Relaxed structures: Sc5Cu4Al

The outermost plane of Cu on both faces of a (101) film of Sc5Cu4Al was replaced by Pd, Ag or Au. The film has 40 atoms in its cell. They relaxed, at the in-plane lattice that an earlier step gave it.

A (101) film of Sc5Cu4Al, about 13 Å thick ({510} on the underlying cubic axes), relaxed in PBEsol:
40
Lattice="16.7146 0 0 0 3.2206 0 0 0 25.0309" pbc="T T F"
Sc 9.76 0 6.642
Cu 1.584 1.61 6.731
Cu 4.091 1.61 7.124
Sc 12.988 0 7.268
Al 7.665 1.61 7.724
Sc 16.212 0 7.787
Cu 11.135 1.61 8.319
Sc 2.498 0 8.588
Sc 5.556 0 8.799
Cu 14.34 1.61 8.926
Sc 9.256 0 9.684
Cu 0.513 1.61 9.77
Sc 12.34 0 10.317
Cu 4.015 1.61 10.468
Al 7.026 1.61 10.706
Sc 15.433 0 10.954
Sc 1.968 0 11.569
Cu 10.414 1.61 11.64
Sc 5.16 0 12.29
Cu 13.539 1.61 12.303
Sc 8.452 0 12.741
Cu 0.073 1.61 12.728
Cu 3.198 1.61 13.391
Sc 11.644 0 13.462
Sc 14.894 0 14.077
Al 6.586 1.61 14.325
Cu 9.597 1.61 14.563
Sc 1.271 0 14.714
Sc 4.356 0 15.347
Cu 13.098 1.61 15.261
Cu 15.986 1.61 16.105
Sc 8.056 0 16.232
Sc 11.114 0 16.442
Cu 2.477 1.61 16.712
Sc 14.114 0 17.244
Al 5.947 1.61 17.307
Sc 0.624 0 17.763
Cu 9.52 1.61 17.907
Cu 12.028 1.61 18.3
Sc 3.852 0 18.389

A (101) film of Sc5Cu4Al, about 13 Å thick ({510} on the underlying cubic axes), relaxed in r2SCAN:
40
Lattice="16.7146 0 0 0 3.2206 0 0 0 25.0309" pbc="T T F"
Sc 9.756 0 6.548
Cu 1.628 1.61 6.612
Cu 4.123 1.61 7.014
Sc 12.999 0 7.192
Al 7.664 1.61 7.637
Sc 16.239 0 7.717
Cu 11.135 1.61 8.231
Sc 2.511 0 8.518
Sc 5.559 0 8.733
Cu 14.361 1.61 8.847
Sc 9.258 0 9.634
Cu 0.52 1.61 9.741
Sc 12.34 0 10.276
Cu 4.043 1.61 10.443
Al 7.013 1.61 10.668
Sc 15.43 0 10.928
Sc 1.98 0 11.542
Cu 10.415 1.61 11.631
Sc 5.163 0 12.303
Cu 13.531 1.61 12.319
Sc 8.449 0 12.728
Cu 0.081 1.61 12.711
Cu 3.197 1.61 13.4
Sc 11.632 0 13.489
Sc 14.896 0 14.103
Al 6.599 1.61 14.363
Cu 9.569 1.61 14.588
Sc 1.271 0 14.754
Cu 13.091 1.61 15.29
Sc 4.354 0 15.397
Cu 15.965 1.61 16.184
Sc 8.052 0 16.298
Sc 11.101 0 16.512
Cu 2.477 1.61 16.8
Sc 14.087 0 17.314
Al 5.948 1.61 17.393
Sc 0.613 0 17.839
Cu 9.489 1.61 18.016
Cu 11.984 1.61 18.419
Sc 3.856 0 18.483

A (101) film of Sc5Cu4Al, about 13 Å thick ({510} on the underlying cubic axes), with Pd for the outermost Cu, spin-polarized, relaxed in PBEsol:
40
Lattice="16.7146 0 0 0 3.2206 0 0 0 24.7588" pbc="T T F"
Sc 9.698 0 6.512
Pd 1.273 1.61 6.656
Sc 12.882 0 7.11
Cu 4.677 1.61 7.157
Al 7.492 1.61 7.376
Sc 16.109 0 7.685
Sc 2.602 0 8.267
Cu 11.091 1.61 8.284
Cu 14.129 1.61 8.828
Sc 5.691 0 8.943
Sc 9.098 0 9.478
Cu 0.72 1.61 9.537
Sc 12.293 0 10.199
Cu 3.716 1.61 10.222
Sc 15.466 0 10.759
Al 7.112 1.61 10.916
Cu 10.325 1.61 11.374
Sc 1.881 0 11.457
Sc 4.969 0 12.034
Cu 13.711 1.61 12.09
Sc 8.643 0 12.724
Cu 16.615 1.61 12.669
Sc 11.731 0 13.302
Cu 3.286 1.61 13.385
Al 6.499 1.61 13.843
Sc 14.86 0 14
Cu 9.896 1.61 14.536
Sc 1.319 0 14.559
Cu 12.892 1.61 15.222
Sc 4.513 0 15.281
Sc 7.921 0 15.816
Cu 16.197 1.61 15.93
Sc 11.01 0 16.491
Cu 2.52 1.61 16.475
Sc 14.217 0 17.074
Al 6.119 1.61 17.382
Sc 0.73 0 17.648
Cu 8.935 1.61 17.602
Pd 12.339 1.61 18.102
Sc 3.914 0 18.247

A (101) film of Sc5Cu4Al, about 13 Å thick ({510} on the underlying cubic axes), with Pd for the outermost Cu, spin-polarized, relaxed in r2SCAN (doubtful):
40
Lattice="16.7146 0 0 0 3.2206 0 0 0 24.7588" pbc="T T F"
Sc 9.686 0 6.377
Pd 1.272 1.61 6.536
Sc 12.847 0 7.007
Cu 4.692 1.61 7.097
Al 7.436 1.61 7.218
Sc 16.104 0 7.618
Sc 2.569 0 8.209
Cu 11.074 1.61 8.256
Cu 14.1 1.61 8.712
Sc 5.688 0 8.904
Sc 9.051 0 9.371
Cu 0.705 1.61 9.551
Sc 12.274 0 10.162
Cu 3.699 1.61 10.158
Sc 15.433 0 10.722
Al 7.123 1.61 10.927
Cu 10.247 1.61 11.254
Sc 1.879 0 11.465
Sc 4.947 0 12.02
Cu 13.726 1.61 12.142
Cu 16.6 1.61 12.617
Sc 8.664 0 12.739
Sc 11.732 0 13.293
Cu 3.364 1.61 13.505
Al 6.488 1.61 13.832
Sc 14.893 0 14.037
Sc 1.337 0 14.596
Cu 9.913 1.61 14.601
Cu 12.907 1.61 15.208
Sc 4.561 0 15.388
Sc 7.924 0 15.855
Cu 16.226 1.61 16.047
Sc 11.043 0 16.549
Cu 2.537 1.61 16.503
Sc 14.222 0 17.14
Al 6.176 1.61 17.541
Cu 8.92 1.61 17.662
Sc 0.765 0 17.752
Pd 12.34 1.61 18.223
Sc 3.926 0 18.381

A (101) film of Sc5Cu4Al, about 13 Å thick ({510} on the underlying cubic axes), with Ag for the outermost Cu, spin-polarized, relaxed in PBEsol:
40
Lattice="16.7146 0 0 0 3.2206 0 0 0 24.7588" pbc="T T F"
Ag 1.692 1.61 6.325
Sc 9.726 0 6.473
Sc 12.932 0 7.116
Cu 4.419 1.61 7.138
Al 7.531 1.61 7.342
Sc 16.204 0 7.672
Cu 11.071 1.61 8.25
Sc 2.574 0 8.435
Cu 14.303 1.61 8.724
Sc 5.683 0 8.838
Sc 9.098 0 9.461
Cu 0.578 1.61 9.66
Sc 12.323 0 10.153
Cu 3.906 1.61 10.261
Sc 15.413 0 10.783
Al 7.042 1.61 10.838
Cu 10.383 1.61 11.322
Sc 1.914 0 11.488
Sc 5 0 12.121
Cu 13.628 1.61 12.188
Sc 8.611 0 12.638
Cu 16.698 1.61 12.57
Sc 11.697 0 13.271
Cu 3.229 1.61 13.437
Al 6.569 1.61 13.921
Sc 14.913 0 13.976
Cu 9.706 1.61 14.498
Sc 1.289 0 14.606
Cu 13.034 1.61 15.098
Sc 4.514 0 15.298
Sc 7.929 0 15.921
Cu 16.024 1.61 16.035
Sc 11.037 0 16.324
Cu 2.541 1.61 16.508
Sc 14.122 0 17.087
Al 6.08 1.61 17.416
Sc 0.679 0 17.643
Cu 9.192 1.61 17.621
Sc 3.886 0 18.285
Ag 11.92 1.61 18.434

A (101) film of Sc5Cu4Al, about 13 Å thick ({510} on the underlying cubic axes), with Ag for the outermost Cu, spin-polarized, relaxed in r2SCAN (doubtful):
40
Lattice="16.7146 0 0 0 3.2206 0 0 0 24.7588" pbc="T T F"
Ag 1.675 1.61 6.206
Sc 9.67 0 6.348
Sc 12.859 0 6.99
Cu 4.494 1.61 7.082
Al 7.405 1.61 7.178
Sc 16.157 0 7.624
Cu 11.047 1.61 8.22
Sc 2.543 0 8.364
Cu 14.201 1.61 8.603
Sc 5.661 0 8.846
Sc 9.027 0 9.342
Cu 0.623 1.61 9.656
Sc 12.282 0 10.109
Cu 3.799 1.61 10.218
Sc 15.381 0 10.729
Al 7.071 1.61 10.875
Cu 10.263 1.61 11.194
Sc 1.893 0 11.531
Sc 4.967 0 12.089
Cu 13.711 1.61 12.224
Cu 16.616 1.61 12.535
Sc 8.644 0 12.67
Sc 11.719 0 13.228
Cu 3.349 1.61 13.564
Al 6.541 1.61 13.884
Sc 14.945 0 14.03
Cu 9.813 1.61 14.541
Sc 1.329 0 14.649
Cu 12.988 1.61 15.102
Sc 4.584 0 15.416
Sc 7.95 0 15.913
Cu 16.126 1.61 16.156
Sc 11.069 0 16.395
Cu 2.564 1.61 16.539
Sc 14.169 0 17.135
Al 6.207 1.61 17.581
Cu 9.117 1.61 17.677
Sc 0.753 0 17.769
Sc 3.941 0 18.411
Ag 11.937 1.61 18.553

A (101) film of Sc5Cu4Al, about 13 Å thick ({510} on the underlying cubic axes), with Au for the outermost Cu, spin-polarized, relaxed in PBEsol:
40
Lattice="16.7146 0 0 0 3.2206 0 0 0 24.7588" pbc="T T F"
Sc 9.74 0 6.463
Au 1.608 1.61 6.511
Sc 12.946 0 7.119
Cu 4.388 1.61 7.105
Al 7.552 1.61 7.341
Sc 16.22 0 7.639
Cu 11.077 1.61 8.236
Sc 2.588 0 8.459
Cu 14.316 1.61 8.728
Sc 5.683 0 8.803
Sc 9.108 0 9.455
Cu 0.571 1.61 9.686
Sc 12.325 0 10.15
Cu 3.949 1.61 10.286
Sc 15.417 0 10.78
Al 7.033 1.61 10.797
Cu 10.376 1.61 11.329
Sc 1.928 0 11.493
Sc 5.028 0 12.138
Cu 13.62 1.61 12.186
Sc 8.584 0 12.621
Cu 16.706 1.61 12.572
Sc 11.683 0 13.265
Cu 3.236 1.61 13.429
Sc 14.91 0 13.979
Al 6.579 1.61 13.962
Cu 9.663 1.61 14.472
Sc 1.287 0 14.608
Cu 13.041 1.61 15.072
Sc 4.503 0 15.304
Sc 7.929 0 15.956
Cu 16.01 1.61 16.03
Sc 11.023 0 16.3
Cu 2.535 1.61 16.523
Sc 14.106 0 17.119
Al 6.06 1.61 17.418
Sc 0.665 0 17.639
Cu 9.223 1.61 17.654
Au 12.004 1.61 18.248
Sc 3.871 0 18.296

A (101) film of Sc5Cu4Al, about 13 Å thick ({510} on the underlying cubic axes), with Au for the outermost Cu, spin-polarized, relaxed in r2SCAN (doubtful):
40
Lattice="16.7146 0 0 0 3.2206 0 0 0 24.7588" pbc="T T F"
Sc 9.661 0 6.345
Au 1.532 1.61 6.39
Sc 12.85 0 6.983
Cu 4.505 1.61 7.077
Al 7.395 1.61 7.174
Sc 16.151 0 7.591
Cu 11.042 1.61 8.216
Sc 2.55 0 8.361
Cu 14.187 1.61 8.596
Sc 5.659 0 8.849
Sc 9.022 0 9.338
Cu 0.621 1.61 9.685
Sc 12.279 0 10.105
Cu 3.792 1.61 10.231
Sc 15.378 0 10.718
Al 7.07 1.61 10.876
Cu 10.256 1.61 11.191
Sc 1.89 0 11.537
Sc 4.968 0 12.091
Cu 13.717 1.61 12.227
Cu 16.609 1.61 12.532
Sc 8.644 0 12.668
Sc 11.722 0 13.222
Cu 3.355 1.61 13.568
Al 6.541 1.61 13.883
Sc 14.948 0 14.041
Cu 9.82 1.61 14.527
Sc 1.333 0 14.654
Cu 12.99 1.61 15.074
Sc 4.59 0 15.421
Sc 7.953 0 15.91
Cu 16.139 1.61 16.163
Sc 11.062 0 16.398
Cu 2.569 1.61 16.543
Sc 14.175 0 17.168
Al 6.217 1.61 17.585
Cu 9.106 1.61 17.681
Sc 0.762 0 17.776
Sc 3.95 0 18.414
Au 12.08 1.61 18.369
